Orthorhombic ZnAlAsO from first principles

ZnAlAsO was built from ZnAlNO (Pca21) by replacing N by As.

Our DFT code relaxed the cell in r2SCAN, with our DFT code's soft PAW datasets, plane waves to 500 eV, Gaussian smearing of 0.02 eV. That geometry also served for the hybrid HSE06 (VASP) and LDA+U (Quantum ESPRESSO; U = 6 eV on Zn 3d with atomic projectors). A copy was also relaxed with PBEsol (our DFT code).

Computing times, on virtual CPUs of a shared AMD EPYC server
Method | k-points | One run
r2SCAN (our DFT code) | 4×4×5 | 96 s on 1 CPU
PBEsol (our DFT code) | 4×4×5 | 48 s on 1 CPU
LDA+U (Quantum ESPRESSO) | 4×4×5 | not given
r2SCAN+D3(BJ) (our DFT code) | 4×4×5 | 54 s on 1 CPU
HSE06 (VASP) | 3×2×3 | not given
DD-r2SCANH (our DFT code) | 3×2×3 | 55 s on 2 CPUs
One run is the wall time to compute the 16-atom cell from scratch, at fixed geometry with those k-points, plus any analysis of its bands, orbitals and charges, which differs between methods. One run of DD-r2SCANH (our DFT code) leaves out the run for its permittivity.

{"space_group": "Pca21 (No. 29)", "abc_angstrom": [6.187, 7.118, 5.968], "angles": [90, 90, 90], "sites": [["As", "4a", 0.0764, 0.6473, 0.3666], ["O", "4a", 0.0826, 0.1114, 0.3963], ["Al", "4a", 0.4547, 0.6681, 0.4653], ["Zn", "4a", 0.1094, 0.0997, 0.0438]]}

Al has 3 As at 2.41 to 2.44 and 1 O at 1.80 Å; Zn has 1 As at 2.38 and 3 O at 2.10 to 2.11 Å.

Property | Method and value
Band gap (eV) | r2SCAN gives 1.09, HSE06 gives 1.53, PBEsol gives 0.56, LDA+U gives 0.53
Formation energy (eV/atom) | r2SCAN gives −1.139, PBEsol gives −0.980
Volume per atom (Å³) | r2SCAN gives 16.43, PBEsol gives 16.25
Bulk modulus (GPa) | PBEsol gives 85
Harmonic-mean electron mass (m_e) | r2SCAN gives 0.164, PBEsol gives 0.112
Harmonic-mean hole mass (m_e) | r2SCAN gives 0.67, PBEsol gives 0.64
Shear modulus (GPa) | PBEsol gives 34
Debye temperature from elasticity (K) | PBEsol gives 356

In r2SCAN the gap is indirect; the valence edge is mainly As p.

At 0 K, r2SCAN finds no imaginary vibration at the zone centre.